Relaxed structures: CdZn5S6

A uniaxial stress strained CdZn5S6 along [0001]. Positive strain is tensile. Indices refer to the conventional cell of the ordered crystal (R3m). The atoms and the rest of the lattice relaxed, so that the only stress is the imposed one.

CdZn5S6 (R3m), -1% uniaxial strain along [0001], relaxed in PBEsol (VASP):
{"group": "R3m", "cell": {"a": 3.844, "c": 56.274}, "sites": [["Cd", "3a", 0, 0, 0.0011], ["S", "3a", 0, 0, 0.0454], ["S", "3a", 0, 0, 0.2075], ["S", "3a", 0, 0, 0.3155], ["S", "3a", 0, 0, 0.4328], ["S", "3a", 0, 0, 0.5951], ["S", "3a", 0, 0, 0.8202], ["Zn", "3a", 0, 0, 0.1664], ["Zn", "3a", 0, 0, 0.2746], ["Zn", "3a", 0, 0, 0.3918], ["Zn", "3a", 0, 0, 0.5539], ["Zn", "3a", 0, 0, 0.7791]]}

CdZn5S6 (R3m), +1% uniaxial strain along [0001], relaxed in PBEsol (VASP):
{"group": "R3m", "cell": {"a": 3.823, "c": 57.411}, "sites": [["Cd", "3a", 0, 0, 0.0013], ["S", "3a", 0, 0, 0.0451], ["S", "3a", 0, 0, 0.2073], ["S", "3a", 0, 0, 0.3152], ["S", "3a", 0, 0, 0.4326], ["S", "3a", 0, 0, 0.5948], ["S", "3a", 0, 0, 0.8199], ["Zn", "3a", 0, 0, 0.1667], ["Zn", "3a", 0, 0, 0.2749], ["Zn", "3a", 0, 0, 0.392], ["Zn", "3a", 0, 0, 0.5542], ["Zn", "3a", 0, 0, 0.7794]]}

CdZn5S6 (R3m), +2% uniaxial strain along [0001], relaxed in PBEsol (VASP):
{"group": "R3m", "cell": {"a": 3.813, "c": 57.979}, "sites": [["Cd", "3a", 0, 0, 0.0014], ["S", "3a", 0, 0, 0.045], ["S", "3a", 0, 0, 0.2072], ["S", "3a", 0, 0, 0.3151], ["S", "3a", 0, 0, 0.4324], ["S", "3a", 0, 0, 0.5947], ["S", "3a", 0, 0, 0.8198], ["Zn", "3a", 0, 0, 0.1669], ["Zn", "3a", 0, 0, 0.275], ["Zn", "3a", 0, 0, 0.3921], ["Zn", "3a", 0, 0, 0.5543], ["Zn", "3a", 0, 0, 0.7795]]}

CdZn5S6 (R3m), +2% uniaxial strain along [0001], other dimensions held, relaxed in PBEsol (VASP):
{"group": "R3m", "cell": {"a": 3.833, "c": 57.979}, "sites": [["Cd", "3a", 0, 0, 0.0013], ["S", "3a", 0, 0, 0.045], ["S", "3a", 0, 0, 0.2072], ["S", "3a", 0, 0, 0.3152], ["S", "3a", 0, 0, 0.4325], ["S", "3a", 0, 0, 0.5948], ["S", "3a", 0, 0, 0.8199], ["Zn", "3a", 0, 0, 0.1668], ["Zn", "3a", 0, 0, 0.275], ["Zn", "3a", 0, 0, 0.3921], ["Zn", "3a", 0, 0, 0.5543], ["Zn", "3a", 0, 0, 0.7794]]}
